TiNb2Ge6 (C222)

The starting structure is a calculated one from the Alexandria database (agm005824479).

We optimised the atoms and lattice with plane-wave r2SCAN, keeping the symmetry. For comparison we relaxed it with the hybrid HSE06, PBEsol and the machine-learned potential PET-OMat-S.

Computing times, on virtual CPUs of a shared AMD EPYC server
Method | k-points | One run
r2SCAN | 8×8×5 | 96 s on 1 CPU
PBEsol | 8×8×5 | 58 s on 1 CPU
r2SCAN+SOC | 8×8×5 | 2.9 min on 2 CPUs
HSE03 | 8×8×5 | 68 s on 8 CPUs
HSE06 | 8×8×5 | 72 s on 8 CPUs
PET-OMat-S | n/a | under 1 s on 1 CPU
One run is the wall time to compute the 9-atom cell from scratch, at fixed geometry with those k-points, plus any analysis of its bands, orbitals and charges, which differs between methods.

HSE06 tends to make a metal's bands too wide and its moments too large, so a GGA is often nearer to measurement. The density of states is a broadened average over interpolated bands, and can be 20% or more from the value at the Fermi level itself.

The crystal is orthorhombic (C222). Its primitive cell in JSON:
{"lattice_angstrom": [[2.4739, -4.2969, 0.0], [2.4739, 4.2969, 0.0], [0.0, 0.0, 6.7801]], "species": ["Ti", "Ge", "Ge", "Ge", "Ge", "Ge", "Ge", "Nb", "Nb"], "fractional": [[0.0, 0.0, 0.0], [0.6604, 0.3396, 0.0], [0.3396, 0.6604, 0.0], [0.1688, 0.3328, 0.3318], [0.8312, 0.6672, 0.3318], [0.3328, 0.1688, 0.6682], [0.6672, 0.8312, 0.6682], [0.0, 0.5, 0.6668], [0.5, 0.0, 0.3332]]}

At 0 K, PBEsol finds no imaginary vibration at the zone centre.

Property | r2SCAN | HSE06 | PBEsol | PET-OMat-S
Formation energy (eV/atom) | −0.362 | −0.430 | −0.484 | −0.368
Volume per atom (Å³) | 16.02 | 15.83 | 15.72 | 16.39
Bulk modulus (GPa) | 146 | 154 | 150 | 131
Density of states within 0.4 eV of E_F (states/eV per atom) | 0.31 | 0.25 | 0.33 | n/a
Shear modulus (GPa) | 115 | 122 | 115 | 87
Debye temperature from elasticity (K) | 502 | 516 | 502 | 440

It has no band gap in r2SCAN, and the states at the Fermi level are mainly Nb d and Ti d. It has none in HSE03 or HSE06 either.